Crystal record: Hf2Ni3CuAl2 (P3m1)

The starting structure is a calculated one from the Open Quantum Materials Database.

How was it computed?
r2SCAN: meta-GGA DFT (VASP), gave the structure
HSE06: hybrid DFT (VASP), at the r2SCAN geometry
PBEsol: plane-wave DFT (VASP), relaxed for itself

Computing times, on virtual CPUs of a shared AMD EPYC server
Method | k-points | One run
r2SCAN (VASP) | 10×10×5 | 3.7 min on 8 CPUs
PBEsol (VASP) | 10×10×5 | 3.8 min on 2 CPUs
rSCAN (VASP) | 10×10×5 | 14 min on 2 CPUs
OFR2 (VASP) | 10×10×5 | 9.2 min on 2 CPUs
HSE06 (VASP) | 8×8×4 | 26 min on 16 CPUs
MN12-SX (VASP) | 8×8×4 | 35 min on 16 CPUs
One run is the wall time to compute the 8-atom cell from scratch, at fixed geometry with those k-points, plus any analysis of its bands, orbitals and charges, which differs between methods. HSE06 (VASP) takes its exact exchange from every second k-point along each axis. MN12-SX (VASP) takes its exact exchange from every second k-point along each axis.

The properties listed below are for a state with no moment on Ni. HSE06 tends to make a metal's bands too wide and its moments too large, so a GGA is often nearer to measurement. The density of states is a broadened average over interpolated bands, and can be 20% or more from the value at the Fermi level itself. The k-mesh alone can make changes of about 3% in the density of states, so its trend here is hardly resolved.

Where are the atoms?
{"space_group": "P3m1 (No. 156)", "abc_angstrom": [4.081, 4.081, 7.957], "angles": [90, 90, 120], "sites": [["Al", "1c", 0.6667, 0.3333, 0.244], ["Al", "1c", 0.6667, 0.3333, 0.7279], ["Ni", "1a", 0, 0, 0.327], ["Ni", "1a", 0, 0, 0.6626], ["Ni", "1b", 0.3333, 0.6667, 0.1551], ["Cu", "1b", 0.3333, 0.6667, 0.8277], ["Hf", "1a", 0, 0, 0.0001], ["Hf", "1b", 0.3333, 0.6667, 0.4874]]}

What does the calculation predict?
Property | Method and value
Formation energy (eV/atom) | r2SCAN gives −0.601, PBEsol gives −0.590
Volume per atom (Å³) | r2SCAN gives 14.35, PBEsol gives 14.20
Density of states at E_F (states/eV per atom) | r2SCAN gives 0.37, HSE06 gives 0.24, PBEsol gives 0.47

It has no band gap in r2SCAN, and the states at the Fermi level are mainly Ni d and Hf d. It has none in HSE06 or MN12-SX either.

What is known of its stability?
At 0 K, the machine-learned potential SevenNet-0 finds no imaginary vibration in a supercell of 32 atoms.